Relaxed structures: VCrPt6

In VCrPt6, every V atom was replaced by Zr, Nb or Mo. Each began in the structure of VCrPt6, and the atoms and the lattice relaxed within its symmetry.

VCrPt6 (P4/mmm), spin-polarized, relaxed in r2SCAN (VASP):
{"group": "P4/mmm", "cell": {"a": 3.896, "c": 7.81}, "sites": [["Cr", "1b", 0, 0, 0.5], ["Pt", "1c", 0.5, 0.5, 0], ["Pt", "1d", 0.5, 0.5, 0.5], ["Pt", "4i", 0, 0.5, 0.2459], ["V", "1a", 0, 0, 0]]}

ZrCrPt6 (P4/mmm), spin-polarized, relaxed in r2SCAN (VASP):
{"group": "P4/mmm", "cell": {"a": 3.969, "c": 7.94}, "sites": [["Cr", "1b", 0, 0, 0.5], ["Pt", "1c", 0.5, 0.5, 0], ["Pt", "1d", 0.5, 0.5, 0.5], ["Pt", "4i", 0, 0.5, 0.2535], ["Zr", "1a", 0, 0, 0]]}

MoCrPt6 (P4/mmm), spin-polarized, relaxed in r2SCAN (VASP):
{"group": "P4/mmm", "cell": {"a": 3.925, "c": 7.865}, "sites": [["Cr", "1b", 0, 0, 0.5], ["Mo", "1a", 0, 0, 0], ["Pt", "1c", 0.5, 0.5, 0], ["Pt", "1d", 0.5, 0.5, 0.5], ["Pt", "4i", 0, 0.5, 0.2462]]}

ZrCrPt6 (P4/mmm), held on the lattice of VCrPt6, spin-polarized, relaxed in PBEsol (VASP):
{"group": "P4/mmm", "cell": {"a": 3.864, "c": 7.734}, "sites": [["Cr", "1b", 0, 0, 0.5], ["Pt", "1c", 0.5, 0.5, 0], ["Pt", "1d", 0.5, 0.5, 0.5], ["Pt", "4i", 0, 0.5, 0.2561], ["Zr", "1a", 0, 0, 0]]}

ZrCrPt6 (P4/mmm), held on the lattice of VCrPt6, spin-polarized, relaxed in r2SCAN (VASP):
{"group": "P4/mmm", "cell": {"a": 3.896, "c": 7.808}, "sites": [["Cr", "1b", 0, 0, 0.5], ["Pt", "1c", 0.5, 0.5, 0], ["Pt", "1d", 0.5, 0.5, 0.5], ["Pt", "4i", 0, 0.5, 0.2544], ["Zr", "1a", 0, 0, 0]]}
